Relaxed structures: Mo3MnIn2C2

Superlattices of Mo3MnIn2C2 and Mo3MnSn2C2 were built with (0001) interfaces. Each has n planes of In and then n of Sn, and n was varied. Each stands free: its atoms and lattice relaxed, so the two kinds of layer share one in-plane lattice. The two pure crystals are given unstrained, in the same structure.

Mo3MnIn2C2 (P3m1), spin-polarized, relaxed in PBEsol (VASP):
{"group": "P3m1", "cell": {"a": 3.066, "c": 13.545}, "sites": [["C", "1c", "2/3", "1/3", 0.4221], ["C", "1c", "2/3", "1/3", 0.9046], ["In", "1a", 0, 0, 0.6796], ["In", "1b", "1/3", "2/3", 0.1642], ["Mn", "1b", "1/3", "2/3", 0.8414], ["Mo", "1a", 0, 0, 0.3381], ["Mo", "1a", 0, 0, 0.9909], ["Mo", "1b", "1/3", "2/3", 0.506]]}

Mo3MnInSnC2 (P3m1), 2 + 2 superlattice, spin-polarized, relaxed in PBEsol (VASP):
{"group": "P3m1", "cell": {"a": 3.097, "c": 26.596}, "sites": [["C", "1c", "2/3", "1/3", 0.2134], ["C", "1c", "2/3", "1/3", 0.4514], ["C", "1c", "2/3", "1/3", 0.7088], ["C", "1c", "2/3", "1/3", 0.9526], ["In", "1a", 0, 0, 0.8385], ["In", "1b", "1/3", "2/3", 0.0835], ["Mn", "1b", "1/3", "2/3", 0.4206], ["Mn", "1b", "1/3", "2/3", 0.9204], ["Mo", "1a", 0, 0, 0.1716], ["Mo", "1a", 0, 0, 0.4955], ["Mo", "1a", 0, 0, 0.6666], ["Mo", "1a", 0, 0, 0.9956], ["Mo", "1b", "1/3", "2/3", 0.2557], ["Mo", "1b", "1/3", "2/3", 0.7507], ["Sn", "1a", 0, 0, 0.3414], ["Sn", "1b", "1/3", "2/3", 0.5807]]}

Mo3MnSn2C2 (P3m1), spin-polarized, relaxed in PBEsol (VASP):
{"group": "P3m1", "cell": {"a": 3.124, "c": 13.07}, "sites": [["C", "1c", "2/3", "1/3", 0.4224], ["C", "1c", "2/3", "1/3", 0.9027], ["Mn", "1b", "1/3", "2/3", 0.8408], ["Mo", "1a", 0, 0, 0.3382], ["Mo", "1a", 0, 0, 0.9913], ["Mo", "1b", "1/3", "2/3", 0.5069], ["Sn", "1a", 0, 0, 0.6806], ["Sn", "1b", "1/3", "2/3", 0.1639]]}
